Relaxed structures: ZrIrIn5

One point defect at a time was put into ZrIrIn5: Zr-on-In antisite (12-fold site); In vacancy (11-fold site); Zr interstitial. The perfect cell has 28 atoms. Its lattice was held, and the atoms relaxed.

ZrIrIn5 (P4/mmm), relaxed in PBEsol:
{"group": "P4/mmm", "cell": {"a": 4.553, "c": 7.221}, "sites": [["In", "1c", 0.5, 0.5, 0], ["In", "4i", 0, 0.5, 0.2933], ["Ir", "1b", 0, 0, 0.5], ["Zr", "1a", 0, 0, 0]]}

A neutral Zr-on-In antisite (12-fold site) in ZrIrIn5 (P4/mmm), 28-atom cell, relaxed in r2SCAN:
{"group": "I4/mmm", "cell": {"a": 9.15, "c": 14.609}, "sites": [["In", "2b", 0, 0, 0.5], ["In", "4c", 0, 0.5, 0], ["In", "16n", 0, 0.2379, 0.1445], ["In", "16n", 0, 0.2567, 0.3499], ["Ir", "8f", 0.25, 0.25, 0.25], ["Zr", "2a", 0, 0, 0], ["Zr", "8h", 0.2433, 0.2433, 0.5]]}

A neutral Zr-on-In antisite (12-fold site) in ZrIrIn5 (P4/mmm), 28-atom cell, relaxed in PBEsol:
{"group": "I4/mmm", "cell": {"a": 9.107, "c": 14.441}, "sites": [["In", "2a", 0, 0, 0], ["In", "4c", 0, 0.5, 0], ["In", "16n", 0, 0.2389, 0.3564], ["In", "16n", 0, 0.2567, 0.1492], ["Ir", "8f", 0.25, 0.25, 0.25], ["Zr", "2b", 0, 0, 0.5], ["Zr", "8h", 0.2432, 0.2432, 0]]}

A neutral In vacancy (11-fold site) in ZrIrIn5 (P4/mmm), 28-atom cell, relaxed in r2SCAN:
27
Lattice="0 9.1502 0 -9.1502 0 0 4.5751 4.5751 7.3044" pbc="T T T"
Zr -4.575 4.591 0.028
Zr -4.575 9.134 0.028
In -7.007 2.288 0.111
In -2.143 2.288 0.111
In -4.575 2.288 2.122
In -4.575 6.863 2.143
In 0 6.863 2.127
In -6.966 4.464 2.185
In -2.184 4.464 2.185
In -6.966 9.261 2.185
In -2.184 9.261 2.185
Ir -4.575 4.578 3.613
Ir -4.575 9.148 3.613
Ir 0 4.739 3.749
Ir 0 8.986 3.749
In 0 11.438 4.61
In -4.575 6.863 5.147
In -4.575 11.438 5.118
In -2.296 4.596 5.174
In 2.296 4.596 5.174
In -2.296 9.129 5.174
In 2.296 9.129 5.174
In 0 6.863 5.329
Zr -4.575 9.245 7.266
In -2.221 11.438 7.278
In 2.221 11.438 7.278
Zr -4.575 13.63 7.266

A neutral In vacancy (11-fold site) in ZrIrIn5 (P4/mmm), 28-atom cell, relaxed in PBEsol:
27
Lattice="0 9.1068 0 -9.1068 0 0 4.5534 4.5534 7.2207" pbc="T T T"
Zr -4.553 4.588 0.019
Zr -4.553 9.073 0.019
In -6.986 2.277 0.109
In -2.121 2.277 0.109
In -4.553 2.277 2.073
In -6.931 4.444 2.149
In -2.175 4.444 2.149
In -4.553 6.83 2.107
In 0 6.83 2.099
In -6.931 9.216 2.149
In -2.175 9.216 2.149
Ir -4.553 4.553 3.565
Ir -4.553 9.107 3.565
Ir 0 4.711 3.709
Ir 0 8.949 3.709
In 0 11.383 4.625
In -2.288 4.576 5.122
In 2.288 4.576 5.122
In -4.553 6.83 5.089
In -2.288 9.085 5.122
In 2.288 9.085 5.122
In -4.553 11.383 5.061
In 0 6.83 5.278
Zr -4.553 9.203 7.179
In -2.216 11.383 7.196
In 2.216 11.383 7.196
Zr -4.553 13.564 7.179

A neutral Zr interstitial in ZrIrIn5 (P4/mmm), 28-atom cell, relaxed in r2SCAN:
{"group": "I4mm", "cell": {"a": 9.15, "c": 14.609}, "sites": [["In", "2a", 0, 0, 0.2527], ["In", "2a", 0, 0, 0.7561], ["In", "4b", 0, 0.5, 0.244], ["In", "8d", 0, 0.2399, 0.9012], ["In", "8d", 0, 0.2437, 0.6102], ["In", "8d", 0, 0.2475, 0.1043], ["In", "8d", 0, 0.3025, 0.4007], ["Ir", "8c", 0.2456, 0.2456, 0.5051], ["Zr", "2a", 0, 0, 0.452], ["Zr", "8c", 0.2408, 0.2408, 0.2542]]}

A neutral Zr interstitial in ZrIrIn5 (P4/mmm), 28-atom cell, relaxed in PBEsol:
{"group": "I4mm", "cell": {"a": 9.107, "c": 14.441}, "sites": [["In", "2a", 0, 0, 0.254], ["In", "2a", 0, 0, 0.7548], ["In", "4b", 0, 0.5, 0.2441], ["In", "8d", 0, 0.2391, 0.9004], ["In", "8d", 0, 0.2466, 0.1044], ["In", "8d", 0, 0.2467, 0.6114], ["In", "8d", 0, 0.301, 0.3996], ["Ir", "8c", 0.2444, 0.2444, 0.5048], ["Zr", "2a", 0, 0, 0.455], ["Zr", "8c", 0.2406, 0.2406, 0.2541]]}
